Orthorhombic In2SnTeO8 from first principles

The starting structure is a calculated one from the Alexandria database (agm004900437).

The geometry is from r2SCAN (our DFT code, 500 eV cutoff) under symmetry constraints. Single-point runs followed with the hybrid HSE06 (our DFT code) and the hybrid HISS+SOC (our DFT code). Values from PBEsol (our DFT code) follow a separate relaxation.

Computing times, on virtual CPUs of a shared AMD EPYC server
Method | k-points | One run
r2SCAN (our DFT code) | 5×5×4 | 36 s on 1 CPU
r2SCAN (GPAW) | 5×5×4 | not given
PBEsol (our DFT code) | 5×5×4 | 22 s on 1 CPU
r2SCAN+D3(BJ)-ATM (our DFT code) | 5×5×4 | 16 s on 1 CPU
mTASK (VASP) | 5×5×4 | not given
HSE06 (our DFT code) | 3×3×3 | 39 s on 1 CPU
HISS+SOC (our DFT code) | 3×3×3 | 2.5 min on 2 CPUs
HSE06 (VASP) | 3×3×2 | not given
One run is the wall time to compute the 12-atom cell from scratch, at fixed geometry with those k-points, plus any analysis of its bands, orbitals and charges, which differs between methods. Semilocal runs correct the energies, forces and stresses of HSE06 (our DFT code) and HISS+SOC (our DFT code) for a coarse k-mesh, and a single run's time leaves them out.

HISS is a doubly range-separated hybrid on PBE, with exact exchange only at middle range. The HSE06 k-mesh is coarse, which can put its gap about 0.1 eV off.

{"space_group": "Cmmm (No. 65)", "abc_angstrom": [6.654, 6.954, 6.426], "angles": [90, 90, 90], "sites": [["O", "4g", 0.2028, 0, 0], ["O", "4h", 0.2121, 0, 0.5], ["O", "8n", 0, 0.3172, 0.2696], ["In", "4k", 0, 0, 0.2501], ["Sn", "2b", 0, 0.5, 0], ["Te", "2c", 0, 0.5, 0.5]]}

In has 6 O at 2.10 to 2.21 Å; Sn has 6 O at 1.98 to 2.15 Å; Te has 6 O at 1.92 to 1.95 Å.

Property | r2SCAN | HSE06 | PBEsol | HISS+SOC
Band gap (eV) | 1.36 | 2.45 | 0.56 | 3.55
Formation energy (eV/atom) | −1.604 | n/a | −1.461 | n/a
Volume per atom (Å³) | 12.39 | n/a | 12.46 | n/a
Bulk modulus (GPa) | n/a | n/a | 168 | n/a
Harmonic-mean electron mass (m_e) | 0.223 | 0.237 | 0.183 | 0.270
Harmonic-mean hole mass (m_e) | 1.56 | 1.53 | 1.51 | 1.52
Shear modulus (GPa) | n/a | n/a | 72 | n/a
Debye temperature from elasticity (K) | n/a | n/a | 470 | n/a

In r2SCAN the gap is direct; the valence edge is mainly O p.

At 0 K, PBEsol finds no imaginary vibration at the zone centre.